Orthorhombic EuFe6In6 from first principles

The starting structure is that of ErFe6Al6 (Immm), with Er replaced by Eu, and Al replaced by In.

VASP relaxed the atoms and the lattice in PBE+U, with PBE PAW potentials (Fe_pv, In_d, Eu), a 520 eV cutoff, Gaussian smearing of 0.1 eV, U = 6 eV on Eu f and 6×6×6 k-points along the computed cell's own vectors. The spins are collinear and spin–orbit coupling is left out, so no moment has an orbital part. An atom's moment is the part within a sphere round it, so the atoms' moments needn't add up to the cell's. In a test, such moments on V to Ni lay typically 0.2 to 0.4 μB from measured ordered moments. In a test, a search of spin orders like the one below ended with antiparallel spins for three in four known antiferromagnets, and with parallel ones for seven in eight ferromagnets.

Computing times, on virtual CPUs of a shared Intel Xeon server
Method | k-points | Work | Runs | Total CPU time
PBE+U (VASP) | 6×6×6 | 1 cell of 13 atoms, relaxed | 6 | 29 h
A total includes any relaxation, mostly from another method's geometry, and further runs for band edges, spin states, other properties or references, whose cells and meshes can differ.

The PBE+U formation energy is against the pure elements, each relaxed by the same method, and has no fitted corrections. In a test on known compounds, such values lay typically 0.05 eV per atom from measured enthalpies, and over 0.18 in one case of ten.

The crystal is orthorhombic (Immm). Its 13-atom cell in JSON:
{"lattice_angstrom": [[-2.6723, 4.6865, 4.63], [2.6723, -4.6865, 4.63], [2.6723, 4.6865, -4.63]], "species": ["Fe", "Fe", "Fe", "Fe", "Fe", "Fe", "In", "In", "In", "In", "In", "In", "Eu"], "fractional": [[0.5, 0.0, 0.0], [0.5, 0.5, 0.5], [0.0, 0.0, 0.5], [0.0, 0.5, 0.0], [0.2438, 0.5, 0.7438], [0.7562, 0.5, 0.2562], [0.3422, 0.3422, 0.0], [0.6578, 0.6578, 0.0], [0.675, 0.0, 0.675], [0.325, 0.0, 0.325], [0.8199, 0.3199, 0.5], [0.1801, 0.6801, 0.5], [0.0, 0.0, 0.0]]}

Spin moments in μB, in the same order of atoms:
PBE+U: 2.24 2.24 2.24 2.24 2.28 2.28 −0.08 −0.08 −0.10 −0.10 −0.10 −0.10 −6.79

Property | Method and value
Net spin moment of the 13-atom cell | PBE+U gives 5.29 μB
Formation energy | PBE+U gives 0.039 eV/atom
Volume | PBE+U gives 17.84 Å³ per atom

In PBE+U the state given has antiparallel spins that don't cancel, and no gap or one of under 0.1 eV. Its spins started with sizes of 3 μB on Fe and 7 μB on Eu. The crystal was first relaxed from a start with the spin of Eu opposed to those of the 3d metals, and two other patterns of signs were then tried at that geometry. The first state is the one given. The nearest other had parallel spins, with a net moment of 19.50 μB for this cell, and lay 22 meV per atom of Eu or Fe above it. An order that wasn't tried may lie lower. The relaxation kept the symmetry of the atoms and their starting spins. Any distortions of under 0.02 Å were then averaged out.

As the formation energy is positive, the crystal is unstable against its elements in this method.